Computed properties of La3Au3AsP2H3 (R3)

La3Au3AsP2H3 was built from LaAuAsH (P3m1) by replacing 66.7% of the As by P in an ordered pattern.

We optimised the atoms and lattice with plane-wave r2SCAN in VASP, keeping the symmetry. We then ran the hybrid HSE06 (VASP) on the result. For comparison we relaxed it with PBEsol (VASP) and the machine-learned potential PET-OMat-S+D3(BJ).

Computing times, on virtual CPUs of a shared AMD EPYC server
Method | k-points | One run
r2SCAN (VASP) | 4×4×4 | 6.4 min on 2 CPUs
PBEsol (VASP) | 4×4×4 | 4.2 min on 1 CPU
HSE06 (VASP) | 3×3×3 | 2.9 min on 16 CPUs
PET-OMat-S+D3(BJ) | n/a | under 1 s on 1 CPU
One run is the wall time to compute the 12-atom cell from scratch, at fixed geometry with those k-points, plus any analysis of its bands, orbitals and charges, which differs between methods.

The formation energy's elemental references include orthorhombic P.

The crystal is trigonal, R3 (No. 146, hexagonal axes), with a = 7.422 Å, c = 13.679 Å. Its sites are H 9b (0.0036, 0.6660, 0.0243); P 3a (0, 0, 0.5363), 3a (0, 0, 0.8658); As 3a (0, 0, 0.1936); La 9b (0.3401, 0.0038, 0.3306); Au 9b (0.0014, 0.6490, 0.1554). La has 3 H at 2.49 to 2.52 Å.

Property | r2SCAN | HSE06 | PBEsol | PET-OMat-S+D3(BJ)
Band gap (eV) | 0.55 | 0.65 | 0.23 | n/a
Formation energy (eV/atom) | −0.926 | n/a | −0.863 | −0.850
Volume per atom (Å³) | 18.13 | n/a | 17.40 | 17.48
Bulk modulus (GPa) | 87 | n/a | 93 | 89
Harmonic-mean electron mass (m_e) | 0.219 | n/a | n/a | n/a
Harmonic-mean hole mass (m_e) | 0.25 | n/a | n/a | n/a
Shear modulus (GPa) | 48 | n/a | 51 | 48
Debye temperature from elasticity (K) | 296 | n/a | 303 | 294

In r2SCAN the gap is indirect; the conduction edge is mainly La d and Au d.

At 0 K, PBEsol finds no imaginary vibration at the zone centre.